Crystal record: GdAl3B3 (P63/mmc)

The starting structure is that of TmAl3C3 (P63/mmc), with Tm replaced by Gd, and C replaced by B.

Method
VASP relaxed the atoms and the lattice in PBE+U, with PBE PAW potentials (B, Al, Gd), a 520 eV cutoff, Gaussian smearing of 0.1 eV, U = 6 eV on Gd f and 7×4×2 k-points along the computed cell's own vectors. The spins are collinear and spin–orbit coupling is left out, so no moment has an orbital part. An atom's moment is the part within a sphere round it, so the atoms' moments needn't add up to the cell's. In a test, a search of spin orders like the one below ended with antiparallel spins for three in four known antiferromagnets, and with parallel ones for seven in eight ferromagnets.

Computing times, on virtual CPUs of a shared server
Method | k-points | Work | Runs | Total CPU time
PBE+U (VASP) | 7×4×2 | 1 cell of 28 atoms, relaxed | 8 | 20 h
A total includes any relaxation, mostly from another method's geometry, and further runs for band edges, spin states, other properties or references, whose cells and meshes can differ.

The PBE+U formation energy is against the pure elements, each relaxed by the same method, and has no fitted corrections. In a test on known compounds, such values lay typically 0.05 eV per atom from measured enthalpies, and over 0.18 in one case of ten.

Structure
The crystal is hexagonal (P63/mmc). Its 28-atom cell in JSON:
{"lattice_angstrom": [[3.721, 0.0, 0.0], [0.0, 6.445, 0.0], [0.0, 0.0, 17.4998]], "species": ["B", "B", "B", "B", "B", "B", "B", "B", "B", "B", "B", "B", "Al", "Al", "Al", "Al", "Al", "Al", "Al", "Al", "Al", "Al", "Al", "Al", "Gd", "Gd", "Gd", "Gd"], "fractional": [[0.5, 0.1667, 0.0931], [0.0, 0.3333, 0.25], [0.5, 0.1667, 0.4069], [0.0, 0.3333, 0.5931], [0.5, 0.1667, 0.75], [0.0, 0.3333, 0.9069], [0.0, 0.6667, 0.0931], [0.5, 0.8333, 0.25], [0.0, 0.6667, 0.4069], [0.5, 0.8333, 0.5931], [0.0, 0.6667, 0.75], [0.5, 0.8333, 0.9069], [0.0, 0.3333, 0.1303], [0.5, 0.1667, 0.25], [0.0, 0.3333, 0.3697], [0.5, 0.1667, 0.6303], [0.0, 0.3333, 0.75], [0.5, 0.1667, 0.8697], [0.5, 0.8333, 0.1303], [0.0, 0.6667, 0.25], [0.5, 0.8333, 0.3697], [0.0, 0.6667, 0.6303], [0.5, 0.8333, 0.75], [0.0, 0.6667, 0.8697], [0.0, 0.0, 0.0], [0.0, 0.0, 0.5], [0.5, 0.5, 0.0], [0.5, 0.5, 0.5]]}

Spin moments in μB, in the same order of atoms:
PBE+U: −0.01 0.02 −0.01 0.01 −0.02 0.01 0.01 −0.02 0.01 −0.01 0.02 −0.01 0.00 0.00 0.00 0.00 0.00 0.00 0.00 0.00 0.00 0.00 0.00 0.00 6.90 6.90 −6.90 −6.90

Results
Net spin moment of the 28-atom cell: PBE+U gives 0.00 μB
Formation energy: PBE+U gives 0.059 eV/atom
Volume: PBE+U gives 14.99 Å³ per atom

In PBE+U the state given has antiparallel spins that cancel, and no gap or one of under 0.1 eV. Its spins started with sizes of 7 μB on Gd. The cell was doubled to hold this order. The crystal was first relaxed from a start with parallel spins, and two other patterns of signs were then tried at that geometry. The lower lay 3 meV per atom of Gd below the first state, so it was relaxed in its turn and is the one given. The first had parallel spins, with a net moment of 28.28 μB for this cell. So small a difference leaves the true order open. The relaxation kept the symmetry of the atoms and their starting spins. Any distortions of under 0.02 Å were then averaged out.

As the formation energy is positive, the crystal is unstable against its elements in this method.